Relaxed structures: Hf2Pt2S3Se5

One point defect at a time was put into Hf2Pt2S3Se5: Pt vacancy (next to 6 Se); O interstitial. The perfect cell has 48 atoms. Its lattice was held, and the atoms relaxed.

Hf2Pt2S3Se5 (P3m1), relaxed in rVV10:
{"group": "P3m1", "cell": {"a": 3.736, "c": 22.941}, "sites": [["Hf", "1a", 0, 0, 0.498], ["Hf", "1a", 0, 0, 0.991], ["Pt", "1a", 0, 0, 0.2498], ["Pt", "1a", 0, 0, 0.7558], ["S", "1b", "1/3", "2/3", 0.4371], ["S", "1b", "1/3", "2/3", 0.9303], ["S", "1c", "2/3", "1/3", 0.8085], ["Se", "1b", "1/3", "2/3", 0.1905], ["Se", "1b", "1/3", "2/3", 0.6975], ["Se", "1c", "2/3", "1/3", 0.0627], ["Se", "1c", "2/3", "1/3", 0.3092], ["Se", "1c", "2/3", "1/3", 0.5696]]}

A neutral Pt vacancy (next to 6 Se) in Hf2Pt2S3Se5 (P3m1), 48-atom cell, relaxed in r2SCAN+D3(BJ):
47
Lattice="7.3464 0 0 -3.6732 6.3622 0 0 0 23.0397" pbc="T T T"
Hf 0.017 0.112 0.188
Hf 3.687 0.112 0.196
Hf -1.819 3.295 0.183
Hf 1.849 3.297 0.178
S 0.018 2.233 1.568
S 3.687 2.241 1.572
S -1.825 5.409 1.578
S 1.857 5.41 1.576
S 1.798 1.137 4.433
S 5.471 1.137 4.433
S -0.039 4.317 4.434
S 3.634 4.317 4.434
Pt -0.04 0.076 5.618
Pt 3.634 0.076 5.617
Pt -1.876 3.257 5.618
Pt 1.797 3.257 5.619
Se -0.041 2.195 6.922
Se 3.633 2.195 6.921
Se -1.877 5.377 6.921
Se 1.796 5.377 6.921
Se 1.743 1.086 9.936
Se 5.415 1.089 9.94
Se -0.095 4.274 9.936
Se 3.582 4.274 9.933
Hf 7.253 0.028 11.55
Hf 1.744 3.212 11.55
Hf 5.414 3.211 11.545
Hf 3.575 0.033 11.553
S -0.092 2.146 12.931
S 3.576 2.151 12.938
S 1.743 5.332 12.943
S -1.93 5.328 12.957
Se 5.509 1.125 15.758
Se 0.159 3.892 15.94
Se 3.547 4.027 16.072
Se 1.78 0.375 16.508
Pt 0.415 6.067 17.191
Pt 5.559 3.086 17.274
Pt 1.877 2.668 17.353
Se 2.449 5.005 18.038
Se -1.589 5.295 18.475
Se 3.884 1.803 18.605
Se -0.062 2.138 18.785
Se 1.852 1.171 21.61
Se 5.529 1.164 21.621
Se 0.017 4.362 21.612
Se 3.693 4.351 21.594

A neutral Pt vacancy (next to 6 Se) in Hf2Pt2S3Se5 (P3m1), 48-atom cell, relaxed in rVV10:
47
Lattice="7.4717 0 0 -3.7358 6.4707 0 0 0 22.9408" pbc="T T T"
Hf 0.013 0.116 0.201
Hf 3.745 0.114 0.208
Hf -1.856 3.354 0.193
Hf 1.877 3.356 0.185
S 0.014 2.275 1.579
S 3.745 2.282 1.583
S -1.86 5.503 1.592
S 1.884 5.504 1.589
S 1.818 1.171 4.382
S 5.554 1.17 4.381
S -0.049 4.404 4.382
S 3.686 4.405 4.383
Pt -0.051 0.091 5.592
Pt 3.685 0.091 5.591
Pt -1.919 3.327 5.592
Pt 1.817 3.327 5.593
Se -0.052 2.247 6.929
Se 3.685 2.247 6.929
Se -1.919 5.483 6.928
Se 1.816 5.484 6.928
Se 1.767 1.123 9.862
Se 5.5 1.125 9.867
Se -0.102 4.366 9.863
Se 3.636 4.364 9.858
Hf 7.371 0.043 11.502
Hf 3.628 0.051 11.507
Hf 1.768 3.283 11.508
Hf 5.499 3.285 11.496
S -0.1 2.2 12.887
S 3.633 2.207 12.9
S -1.97 5.438 12.921
S 1.768 5.441 12.903
Se 5.64 1.094 15.658
Se 0.184 3.931 15.83
Se 3.642 4.057 15.965
Se 1.816 0.349 16.403
Pt 0.44 6.138 17.12
Pt 5.682 3.092 17.204
Pt 1.931 2.683 17.277
Se 2.519 5.073 17.992
Se -1.6 5.34 18.437
Se 3.963 1.803 18.568
Se -0.032 2.115 18.742
Se 1.88 1.191 21.494
Se 5.621 1.185 21.507
Se 0.012 4.438 21.49
Se 3.75 4.429 21.474

A neutral O interstitial in Hf2Pt2S3Se5 (P3m1), 48-atom cell, relaxed in r2SCAN+D3(BJ):
49
Lattice="7.3464 0 0 -3.6732 6.3622 0 0 0 23.0397" pbc="T T T"
Hf 3.606 0.038 0.146
Hf 7.28 0.038 0.142
Hf 1.77 3.22 0.146
Hf 5.443 3.22 0.146
S -0.067 2.157 1.526
S 3.606 2.159 1.529
S -1.906 5.342 1.526
S 1.771 5.342 1.526
S 1.786 1.088 4.439
S 5.466 1.086 4.437
S -0.046 4.268 4.431
S 3.624 4.271 4.439
Pt 3.626 0.027 5.618
Pt 7.299 0.027 5.629
Pt 1.788 3.209 5.624
Pt 5.463 3.208 5.618
Se 3.628 2.147 6.923
Se -0.05 2.151 6.932
Se -1.877 5.325 6.927
Se 1.785 5.33 6.932
Se 1.907 1.098 9.892
Se 3.675 4.161 9.892
Se 5.344 1.156 10.045
Se -0.017 4.251 10.033
Hf 7.261 0.049 11.321
Hf 1.865 3.165 11.507
Hf -1.82 3.329 11.777
Hf -0.12 6.273 11.777
O -2.049 5.424 12.058
S 0.077 1.989 12.919
S 1.989 5.301 12.919
S 3.647 2.136 13.03
S -1.124 4.89 13.876
Se 1.767 1.11 15.875
Se 5.44 1.1 15.869
Se -0.109 4.305 15.916
Se 3.595 4.277 15.875
Pt 7.275 0.041 17.196
Pt 3.597 0.058 17.212
Pt 1.791 3.207 17.204
Pt 5.421 3.218 17.212
Se -0.068 2.154 18.539
Se 3.598 2.164 18.523
Se 1.773 5.344 18.539
Se -1.921 5.351 18.548
Se 1.77 1.1 21.562
Se 5.44 1.101 21.56
Se -0.067 4.28 21.565
Se 3.606 4.279 21.562

A neutral O interstitial in Hf2Pt2S3Se5 (P3m1), 48-atom cell, relaxed in rVV10:
49
Lattice="7.4717 0 0 -3.7358 6.4707 0 0 0 22.9408" pbc="T T T"
Hf 3.68 0.032 0.171
Hf 7.417 0.032 0.166
Hf 1.811 3.268 0.17
Hf 5.548 3.267 0.171
S -0.058 2.187 1.551
S 3.679 2.19 1.557
S -1.928 5.427 1.552
S 1.813 5.427 1.551
S 1.803 1.114 4.383
S 5.548 1.111 4.381
S -0.059 4.348 4.373
S 3.673 4.352 4.383
Pt 3.675 0.035 5.586
Pt 7.411 0.035 5.6
Pt 1.806 3.271 5.593
Pt 5.543 3.27 5.586
Se -0.065 2.196 6.934
Se 3.677 2.191 6.923
Se -1.92 5.422 6.928
Se 1.802 5.428 6.934
Se 1.9 1.147 9.78
Se 3.693 4.252 9.78
Se 5.406 1.193 9.932
Se -0.043 4.339 9.922
Hf 7.336 0.078 11.251
Hf 1.869 3.235 11.43
Hf -1.883 3.42 11.695
Hf -0.168 6.391 11.695
O -2.129 5.543 11.926
S 0.044 2.045 12.852
S 3.684 2.187 12.95
S 1.987 5.41 12.852
S -1.149 4.977 13.812
Se 1.833 1.113 15.795
Se 5.568 1.099 15.786
Se 3.689 4.327 15.795
Se -0.075 4.357 15.845
Pt 7.436 0.021 17.149
Pt 3.697 0.039 17.173
Pt 1.869 3.235 17.171
Pt 5.551 3.25 17.173
Se -0.03 2.169 18.531
Se 3.708 2.173 18.521
Se -1.92 5.423 18.54
Se 1.843 5.412 18.531
Se 1.813 1.112 21.458
Se 5.542 1.114 21.455
Se -0.056 4.346 21.462
Se 3.679 4.345 21.458
